Crystal record: ZrPt3S4Se4 (P2/m)

This crystal was modelled from SnPt3S4Se4 (P2/m; itself made from PtSe2 by substitution) by replacing Sn by Zr.

Structure relaxed by rVV10 in our DFT code. Also run on that structure: the hybrid HSE06@PBE (GPAW) and r2SCAN (our DFT code).

Computing times, on virtual CPUs of a shared Intel Xeon (Granite Rapids) server
Method | k-points | One run
rVV10 (our DFT code) | 5×9×3 | 3.7 min on 1 CPU
r2SCAN (our DFT code) | 5×9×3 | 1.9 min on 2 CPUs
HSE06@PBE (GPAW) | 3×5×2 | not given
One run is the wall time to compute the 12-atom cell from scratch, at fixed geometry with those k-points, plus any analysis of its bands, orbitals and charges, which differs between methods.

A machine-learned potential finds that this structure, once disturbed, distorts and gains at least 11 meV per atom. The HSE06@PBE k-mesh misses a band edge, which was reached by a step of 0.35 eV along the rVV10 bands. Spin-orbit coupling is left out of the properties listed below, though the crystal holds Pt. The formation energy's elemental references include the S8 molecule. The geometry comes from the rVV10 functional, which tends to make lattice constants too large, by up to about 3%.

Monoclinic, P2/m (No. 10), with a = 6.257 Å, b = 3.708 Å, c = 11.210 Å, β = 91.3°
S 2n (0.169, 1/2, 0.6098), 2m (0.331, 0, 0.3908)
Se 2n (0.178, 1/2, 0.1466), 2m (0.651, 0, 0.1390)
Zr 1a (0, 0, 0)
Pt 1c (0, 0, 1/2), 1e (1/2, 1/2, 0), 1h (1/2, 1/2, 1/2)

Zr has 6 Se at 2.70 to 2.71 Å.

Property | Method and value
Band gap (eV) | rVV10 gives 0.07, HSE06@PBE gives 0.53, r2SCAN gives 0.28
Formation energy (eV/atom) | rVV10 gives −0.597
Volume per atom (Å³) | rVV10 gives 21.67
Highest TO phonon at Γ (cm⁻¹) | rVV10 gives 323

The tight-binding model GFN1-xTB has no result, as it relaxes the crystal to another structure.

At 0 K, rVV10 finds it unstable, with imaginary vibration at the zone centre (down to 109i cm⁻¹).